Trigonal V2Mn3Co from first principles

V2Mn3Co was built from Nb2Fe3Co (R-3m) by replacing Fe by Mn, then replacing Nb by V.

VASP relaxed the cell in r2SCAN, with PBE PAW potentials (V_sv, Mn_pv, Co), a 500 eV cutoff, Gaussian smearing of 0.1 eV. That geometry also served for RPA@r2SCAN (VASP). A copy was also relaxed with PBEsol (VASP).

Computing times, on virtual CPUs of a shared AMD EPYC server
Method | k-points | One run
r2SCAN (VASP) | 10×10×10 | 3.2 min on 6 CPUs
PBEsol (VASP) | 10×10×10 | 2.3 min on 2 CPUs
OFR2 (VASP) | 10×10×10 | 2.6 min on 4 CPUs
SCAN (VASP) | 10×10×10 | 6.9 min on 4 CPUs
RPA@r2SCAN (VASP) | n/a | 86 min on 16 CPUs
One run is the wall time to compute the 6-atom cell from scratch, at fixed geometry with those k-points, plus any analysis of its bands, orbitals and charges, which differs between methods. The RPA's time for a cell covers about twenty starts of its program, on the primitive cell and several k-meshes, which count as one run.

The properties listed below are for a state with no moment on Co or Mn. The formation energy's elemental references include antiferromagnetic fcc Mn. The RPA's numerical error is about 5 meV per atom in a crystal with a clear gap and 15 in one without, or at times three times that, so it doesn't resolve smaller differences. Its formation energies count from magnetic elements whose own energies can be 0.1 to 0.2 eV per atom off. Optical values are for the mean permittivity over polarisations, from direct transitions, broadened by 0.1 eV or more, and lack excitons, local fields and phonons. They have a k-mesh of their own (16×16×16), which can leave them a few per cent off. Free electrons have Gaussian fillings of 0.2 eV here, and an assumed damping of 0.1 eV. In tests on known metals, the reflectance of orange or red light was typically 5 points off, but up to 30 in coloured ones such as copper and gold. A review of the runs doubts the formation energy from r2SCAN (VASP) and SCAN (VASP), as a missing or small moment may come from starting with too little spin, or none.

data_V2Mn3Co
_symmetry_space_group_name_H-M 'R-3m'
_symmetry_Int_Tables_number 166
_cell_length_a 4.511
_cell_length_b 4.511
_cell_length_c 11.688
_cell_angle_alpha 90
_cell_angle_beta 90
_cell_angle_gamma 120
loop_
_atom_site_label
_atom_site_fract_x
_atom_site_fract_y
_atom_site_fract_z
Mn1 0 0.5 0.5
Co1 0 0 0
V1 0 0 0.3786

Formation energy (eV/atom): r2SCAN gives 0.150, PBEsol gives −0.143, RPA@r2SCAN gives −0.071
Volume per atom (Å³): r2SCAN gives 11.44, PBEsol gives 11.29
Reflectance at 589 nm (%): r2SCAN gives 64.8, PBEsol gives 66.2
Refractive index at 589 nm: r2SCAN gives 3.85, PBEsol gives 3.78

It has no band gap in r2SCAN, and the states at the Fermi level are mainly Mn d, V d and Co d.

At 0 K, the machine-learned potential SevenNet-0 finds no imaginary vibration in a supercell of 48 atoms. In r2SCAN it is unstable against its elements.